Ti2TaGe3 (P2/m)

Ti2TaGe3 was built from Ti2TaAl3 (P2/m; itself made from TiAl by substitution) by replacing Al by Ge.

How was it computed?
We optimised the atoms and lattice with plane-wave PBEsol, keeping the symmetry. For comparison we relaxed it with the hybrid HSE06.

Computing times, on virtual CPUs of a shared AMD EPYC server
Method | k-points | One run
PBEsol | 8×13×6 | 42 s on 1 CPU
r2SCAN | 8×13×6 | 90 s on 1 CPU
HSE06 | 7×11×5 | 54 s on 4 CPUs
HSE12+SOC | 7×11×5 | 2.1 min on 16 CPUs
One run is the wall time to compute the 6-atom cell from scratch, at fixed geometry with those k-points, plus any analysis of its bands, orbitals and charges, which differs between methods.

A machine-learned potential finds that this structure, once disturbed, distorts and gains at least 96 meV per atom. The plasma energy is the unscreened one, from the bands' slopes on the Fermi surface, which was sampled on a fine grid of its own, and not on the k-mesh. It is not the plasmon's energy, which is shifted by transitions between bands. Among metals that have been measured, Drude fits to optical data mostly come within 10% of such values for simple and noble metals. They are up to about 40% lower for transition metals and their compounds, and lower still for strongly correlated ones. The mean over directions is a root mean square. Spin-orbit coupling can matter with Ta: in tests on metals with 5d elements, it lowered the plasma energy by 5% typically and 17% at most. The product ρλ of resistivity and mean free path follows from the Fermi surface alone, which was sampled on a fine grid of its own, and not on the k-mesh. It assumes one mean free path λ for all electrons, and gives neither ρ nor λ by itself. The smaller it is, the less resistivity a thin film's or wire's surfaces add. As a guide to real films it is rough: among metals that have been measured, fits to resistivity against thickness match it for some, and are larger for most, at times tenfold. The mean over directions is a harmonic one. Spin-orbit coupling can matter with Ta: in tests on W and Pt, it raised ρλ by 10 to 25%. HSE06 tends to make a metal's bands too wide and its moments too large, so a GGA is often nearer to measurement.

Where are the atoms?
The crystal is monoclinic (P2/m). Its primitive cell in fractional coordinates:
a, b, c = 4.751, 2.89, 6.864 Å; α, β, γ = 90°, 84.73°, 90°
Ge 0 0 0
Ge 0.657 0 0.6587
Ge 0.343 0 0.3413
Ti 0.1503 0.5 0.6717
Ti 0.8497 0.5 0.3283
Ta 0.5 0.5 0

What does the calculation predict?
Formation energy (eV/atom): PBEsol gives −0.333, HSE06 gives −0.282
Volume per atom (Å³): PBEsol gives 15.64, HSE06 gives 15.91
Drude plasma energy (mean over directions), in eV: PBEsol gives 5.16
Resistivity times mean free path, ρλ (mean over directions), in 10⁻¹⁶ Ω m²: PBEsol gives 9.25

It has no band gap in PBEsol, and the states at the Fermi level are mainly Ti d and Ta d. It has none in HSE06 or HSE12+SOC either.

What is known of its stability?
At 0 K, PBEsol finds it unstable against strain.